Relaxed structures: Sn2GeSSe5

In Sn2GeSSe5, every Ge atom was replaced by Si or Ti. Each began in the structure of Sn2GeSSe5, and the atoms and the lattice relaxed within its symmetry.

Sn2GeSSe5 (P3m1), relaxed in rVV10 (our DFT code):
{"group": "P3m1", "cell": {"a": 3.843, "c": 17.738}, "sites": [["Ge", "1b", "1/3", "2/3", 0.326], ["S", "1a", 0, 0, 0.25], ["Se", "1a", 0, 0, 0.5684], ["Se", "1a", 0, 0, 0.9182], ["Se", "1c", "2/3", "1/3", 0.103], ["Se", "1c", "2/3", "1/3", 0.4091], ["Se", "1c", "2/3", "1/3", 0.7534], ["Sn", "1b", "1/3", "2/3", 0.0108], ["Sn", "1b", "1/3", "2/3", 0.661]]}

Sn2GeSSe5 (P3m1), relaxed in LDA (VASP):
{"group": "P3m1", "cell": {"a": 3.719, "c": 17.23}, "sites": [["Ge", "1b", "1/3", "2/3", 0.3253], ["S", "1a", 0, 0, 0.2488], ["Se", "1a", 0, 0, 0.5669], ["Se", "1a", 0, 0, 0.918], ["Se", "1c", "2/3", "1/3", 0.1053], ["Se", "1c", "2/3", "1/3", 0.4089], ["Se", "1c", "2/3", "1/3", 0.7543], ["Sn", "1b", "1/3", "2/3", 0.0118], ["Sn", "1b", "1/3", "2/3", 0.6607]]}

Sn2SiSSe5 (P3m1), relaxed in rVV10 (our DFT code):
{"group": "P3m1", "cell": {"a": 3.77, "c": 18.147}, "sites": [["S", "1a", 0, 0, 0.2587], ["Se", "1a", 0, 0, 0.569], ["Se", "1a", 0, 0, 0.9181], ["Se", "1c", "2/3", "1/3", 0.1009], ["Se", "1c", "2/3", "1/3", 0.4036], ["Se", "1c", "2/3", "1/3", 0.7519], ["Si", "1b", "1/3", "2/3", 0.3275], ["Sn", "1b", "1/3", "2/3", 0.0097], ["Sn", "1b", "1/3", "2/3", 0.6605]]}

Sn2SiSSe5 (P3m1), relaxed in LDA (VASP):
{"group": "P3m1", "cell": {"a": 3.658, "c": 17.701}, "sites": [["S", "1a", 0, 0, 0.2579], ["Se", "1a", 0, 0, 0.5685], ["Se", "1a", 0, 0, 0.9175], ["Se", "1c", "2/3", "1/3", 0.1018], ["Se", "1c", "2/3", "1/3", 0.4039], ["Se", "1c", "2/3", "1/3", 0.7528], ["Si", "1b", "1/3", "2/3", 0.327], ["Sn", "1b", "1/3", "2/3", 0.0098], ["Sn", "1b", "1/3", "2/3", 0.6607]]}

Sn2TiSSe5 (P3m1), relaxed in r2SCAN+rVV10 (our DFT code):
{"group": "P3m1", "cell": {"a": 3.725, "c": 18.396}, "sites": [["S", "1a", 0, 0, 0.2601], ["Se", "1a", 0, 0, 0.574], ["Se", "1a", 0, 0, 0.9199], ["Se", "1c", "2/3", "1/3", 0.0947], ["Se", "1c", "2/3", "1/3", 0.4076], ["Se", "1c", "2/3", "1/3", 0.7489], ["Sn", "1b", "1/3", "2/3", 0.0073], ["Sn", "1b", "1/3", "2/3", 0.6614], ["Ti", "1b", "1/3", "2/3", 0.3261]]}

Sn2TiSSe5 (P3m1), relaxed in rVV10 (our DFT code):
{"group": "P3m1", "cell": {"a": 3.802, "c": 18.133}, "sites": [["S", "1a", 0, 0, 0.2602], ["Se", "1a", 0, 0, 0.5703], ["Se", "1a", 0, 0, 0.9158], ["Se", "1c", "2/3", "1/3", 0.0976], ["Se", "1c", "2/3", "1/3", 0.41], ["Se", "1c", "2/3", "1/3", 0.7523], ["Sn", "1b", "1/3", "2/3", 0.0068], ["Sn", "1b", "1/3", "2/3", 0.6612], ["Ti", "1b", "1/3", "2/3", 0.3258]]}

Sn2TiSSe5 (P3m1), relaxed in LDA (VASP):
{"group": "P3m1", "cell": {"a": 3.686, "c": 17.512}, "sites": [["S", "1a", 0, 0, 0.2593], ["Se", "1a", 0, 0, 0.567], ["Se", "1a", 0, 0, 0.9147], ["Se", "1c", "2/3", "1/3", 0.0999], ["Se", "1c", "2/3", "1/3", 0.4125], ["Se", "1c", "2/3", "1/3", 0.7524], ["Sn", "1b", "1/3", "2/3", 0.0074], ["Sn", "1b", "1/3", "2/3", 0.6597], ["Ti", "1b", "1/3", "2/3", 0.3271]]}

Sn2SiSSe5 (P3m1), held on the lattice of Sn2GeSSe5, relaxed in r2SCAN+rVV10 (our DFT code):
{"group": "P3m1", "cell": {"a": 3.727, "c": 18.419}, "sites": [["S", "1a", 0, 0, 0.2619], ["Se", "1a", 0, 0, 0.5739], ["Se", "1a", 0, 0, 0.921], ["Se", "1c", "2/3", "1/3", 0.0956], ["Se", "1c", "2/3", "1/3", 0.4012], ["Se", "1c", "2/3", "1/3", 0.7486], ["Si", "1b", "1/3", "2/3", 0.328], ["Sn", "1b", "1/3", "2/3", 0.0084], ["Sn", "1b", "1/3", "2/3", 0.6613]]}

Sn2SiSSe5 (P3m1), held on the lattice of Sn2GeSSe5, relaxed in rVV10 (our DFT code):
{"group": "P3m1", "cell": {"a": 3.843, "c": 17.739}, "sites": [["S", "1a", 0, 0, 0.2583], ["Se", "1a", 0, 0, 0.5673], ["Se", "1a", 0, 0, 0.9182], ["Se", "1c", "2/3", "1/3", 0.1027], ["Se", "1c", "2/3", "1/3", 0.4037], ["Se", "1c", "2/3", "1/3", 0.752], ["Si", "1b", "1/3", "2/3", 0.3273], ["Sn", "1b", "1/3", "2/3", 0.0107], ["Sn", "1b", "1/3", "2/3", 0.6598]]}

Sn2SiSSe5 (P3m1), held on the lattice of Sn2GeSSe5, relaxed in LDA (VASP):
{"group": "P3m1", "cell": {"a": 3.719, "c": 17.235}, "sites": [["S", "1a", 0, 0, 0.257], ["Se", "1a", 0, 0, 0.5662], ["Se", "1a", 0, 0, 0.9176], ["Se", "1c", "2/3", "1/3", 0.1044], ["Se", "1c", "2/3", "1/3", 0.4042], ["Se", "1c", "2/3", "1/3", 0.7532], ["Si", "1b", "1/3", "2/3", 0.3267], ["Sn", "1b", "1/3", "2/3", 0.0111], ["Sn", "1b", "1/3", "2/3", 0.6597]]}
